Monoclinic K3EuBi2S6 from first principles

K3EuBi2S6 was built from NaEuS2 (R-3m) by replacing 66.7% of the Eu by Bi in an ordered pattern, then replacing Na by K.

Method
We optimised the atoms and lattice with plane-wave PBEsol, keeping the symmetry. For comparison we relaxed it with the machine-learned potential MACE-MPA-0 and r2SCAN.

Computing times, on virtual CPUs of a shared AMD EPYC server
Method | k-points | One run
PBEsol | 5×6×6 | 2.6 min on 2 CPUs
r2SCAN | 5×6×6 | 2.1 min on 2 CPUs
HSE06 | 5×6×6 | 3.4 min on 16 CPUs
MACE-MPA-0 | n/a | under 1 s on 1 CPU
One run is the wall time to compute the 12-atom cell from scratch, at fixed geometry with those k-points, plus any analysis of its bands, orbitals and charges, which differs between methods.

The formation energy's elemental references include the S8 molecule. PBEsol: Without U the 4f levels lie too near the Fermi level. r2SCAN: Without U the 4f levels lie too near the Fermi level. Bulk K3EuBi2S6 was computed with parallel spins. At its relaxed geometry under PBEsol, the lower of two antiparallel starts ends within 15 meV per magnetic atom, so the true order is left open.

Properties
Method | Formation energy (eV/atom) | Spin moment per atom (μB) | Volume per atom (Å³) | Bulk modulus (GPa)
PBEsol | −1.114 | 0.50 | 26.50 | 41
MACE-MPA-0 | −1.078 | n/a | 27.91 | 35
r2SCAN | −1.264 | 0.50 | 27.28 | n/a

It has no band gap in PBEsol, and the states at the Fermi level are mainly Eu f.

Stability
At 0 K, PBEsol finds no imaginary vibration at the zone centre.

Structure
data_K3EuBi2S6
_symmetry_space_group_name_H-M 'C2/m'
_symmetry_Int_Tables_number 12
_cell_length_a 7.099
_cell_length_b 12.297
_cell_length_c 7.66
_cell_angle_alpha 90
_cell_angle_beta 107.99
_cell_angle_gamma 90
loop_
_atom_site_label
_atom_site_fract_x
_atom_site_fract_y
_atom_site_fract_z
K1 0 0.168 0
K2 0 0.5 0
S1 0.2635 0.3334 0.2899
S2 0.263 0 0.2895
Eu1 0 0 0.5
Bi1 0 0.3335 0.5